Crystal record: Ge2TeS3 (C2)

Ge2TeS3 was modelled from SiS2 (I-42d) by replacing 25% of the S by Te in an ordered pattern, then replacing Si by Ge.

We optimised the atoms and lattice with plane-wave PBE in VASP, keeping the symmetry. We then ran LDA (GPAW) on the result. For comparison we relaxed it with the machine-learned potential PET-MAD-S 1.6+D3(BJ).

Computing times, on virtual CPUs of a shared server
Method | k-points | One run
PBE (VASP) | 6×6×6 | not given
LDA (GPAW) | 6×6×6 | 1.8 min on 2 CPUs
PET-MAD-S 1.6+D3(BJ) | n/a | under 1 s on 1 CPU
One run is the wall time to compute the 6-atom cell from scratch, at fixed geometry with those k-points, plus any analysis of its bands, orbitals and charges, which differs between methods.

Spin-orbit coupling is left out of the properties listed below, though the crystal holds Te. The formation energy's elemental references include the S8 molecule.

Band gap (eV): PBE gives 1.58, LDA gives 1.43
Formation energy (eV/atom): PBE gives −0.225, PET-MAD-S 1.6+D3(BJ) gives −0.358
Volume per atom (Å³): PBE gives 28.67, PET-MAD-S 1.6+D3(BJ) gives 26.20
Bulk modulus (GPa): PET-MAD-S 1.6+D3(BJ) gives 24
Harmonic-mean electron mass (m_e): PBE gives 0.881

In PBE the gap is indirect; the valence edge is mainly Te p and S p; the conduction edge is mainly Ge s, Te p and S p.

At 0 K, PET-MAD-S 1.6+D3(BJ) finds no imaginary vibration in a supercell of 48 atoms.

The crystal is monoclinic (C2). Its primitive cell in JSON:
{"lattice_angstrom": [[-3.3191, 2.9259, 4.8551], [2.92, -2.9259, 4.585], [3.3191, 2.9259, -4.8551]], "species": ["Ge", "Ge", "Te", "S", "S", "S"], "fractional": [[0.7424, 0.255, 0.5014], [0.9964, 0.995, 0.9874], [0.1355, 0.125, 0.5105], [0.8651, 0.3322, 0.9445], [0.3623, 0.9178, 0.0329], [0.6482, 0.625, 0.5232]]}

Ge has 3 S at 2.26 to 2.27 and 1 Te at 2.60 Å.